In2Fe3AlO9 (Cmcm)

The starting structure is that of InMnO3 (Cmc21), with Mn replaced by Fe, and the In on one of its sites replaced by Al.

Method
VASP relaxed the atoms and the lattice in PBE+U, with PBE PAW potentials (O, Al, Fe_pv, In_d), a 520 eV cutoff, Gaussian smearing of 0.05 eV, U = 5.3 eV on Fe d and 5×5×2 k-points along the computed cell's own vectors. r2SCAN was run once at that geometry, with no U, from the same starting spins. The spins are collinear and spin–orbit coupling is left out, so no moment has an orbital part. An atom's moment is the part within a sphere round it, so the atoms' moments needn't add up to the cell's. In a test, such moments on V to Ni lay typically 0.2 to 0.4 μB from measured ordered moments. In a test, a search of spin orders like the one below ended with antiparallel spins for three in four known antiferromagnets, and with parallel ones for seven in eight ferromagnets.

Computing times, on virtual CPUs of a shared server
Method | k-points | Work | Runs | Total CPU time
PBE+U (VASP) | 5×5×2 | 1 cell of 30 atoms, relaxed | 6 | 3.7 h
r2SCAN (VASP) | 5×5×2 | 1 cell of 30 atoms, fixed geometry | 1 | 98 min
A total includes any relaxation, mostly from another method's geometry, and further runs for band edges, spin states, other properties or references, whose cells and meshes can differ.

The relaxed crystal lies within 0.1 Å of the higher symmetry P63/mcm. In a test of crystals so near a higher symmetry, about one in twenty had stopped over 1 meV per atom short of its minimum. The PBE+U formation energy is against the pure elements, each relaxed by the same method but with no U on Fe. It includes the fitted corrections of Wang et al. (2021) that the Materials Project uses: −0.687 eV for each O and −2.256 eV for each Fe. In a test on known compounds, such values lay typically 0.05 eV per atom from measured enthalpies, and over 0.18 in one case of ten. It doesn't show whether the crystal is stable against other compounds.

Structure
The crystal is orthorhombic (Cmcm). Its 30-atom cell in POSCAR format:
In2Fe3AlO9
1.0
4.9559 -2.8604 0
4.9559 2.8604 0
0 0 12.2015
O Al Fe In
18 2 6 4
Direct
0.5023 0.4977 0.5072
0.4977 0.5023 0.0072
0.8334 0.8355 0.5072
0.1645 0.1666 0.5072
0.1666 0.1645 0.0072
0.8355 0.8334 0.0072
0.8034 0.1966 0.3391
0.1966 0.4992 0.34
0.5008 0.8034 0.34
0.1966 0.8034 0.8391
0.8034 0.5008 0.84
0.4992 0.1966 0.84
0.1966 0.8034 0.1754
0.8034 0.5008 0.1745
0.4992 0.1966 0.1745
0.8034 0.1966 0.6754
0.1966 0.4992 0.6745
0.5008 0.8034 0.6745
0.5 0.5 0.2572
0.5 0.5 0.7572
0.1715 0.4999 0.5072
0.5001 0.8285 0.5072
0.1719 0.8281 0.0072
0.8281 0.1719 0.5072
0.8285 0.5001 0.0072
0.4999 0.1715 0.0072
0.8335 0.8335 0.2572
0.1665 0.1665 0.2572
0.1665 0.1665 0.7572
0.8335 0.8335 0.7572

Spin moments in μB, in the same order of atoms:
PBE+U: 0.10 −0.10 0.09 0.09 −0.09 −0.09 −0.07 0.08 0.08 0.07 −0.08 −0.08 0.07 −0.08 −0.08 −0.07 0.08 0.08 0.00 0.00 4.25 4.25 4.17 −4.17 −4.25 −4.25 0.00 0.00 0.00 0.00
r2SCAN: 0.13 −0.13 0.12 0.12 −0.12 −0.12 −0.08 0.10 0.10 0.08 −0.10 −0.10 0.08 −0.10 −0.10 −0.08 0.10 0.10 0.00 0.00 4.02 4.02 3.90 −3.90 −4.02 −4.02 0.00 0.00 0.00 0.00

Results
Property | Method and value
Net spin moment of the 30-atom cell | PBE+U gives 0.00 μB, r2SCAN gives 0.00 μB
Formation energy | PBE+U gives −2.027 eV/atom
Volume | PBE+U gives 11.53 Å³ per atom

In PBE+U the state given has antiparallel spins that cancel, and a gap at the computed k-points. Its spins started with sizes of 5 μB on Fe. The crystal was first relaxed from a start with parallel spins, and two other patterns of signs were then tried at that geometry. The lower lay 182 meV per atom of Fe below the first state, so it was relaxed in its turn and is the one given. The first had parallel spins, with a net moment of 30.00 μB for this cell. An order that wasn't tried may lie lower. The relaxation kept the symmetry of the atoms and their starting spins. Any distortions of under 0.02 Å were then averaged out. The crystal started in the space group Cmc21 and ended in Cmcm. That change may belong to this one state at 0 K, and need not be seen in a sample.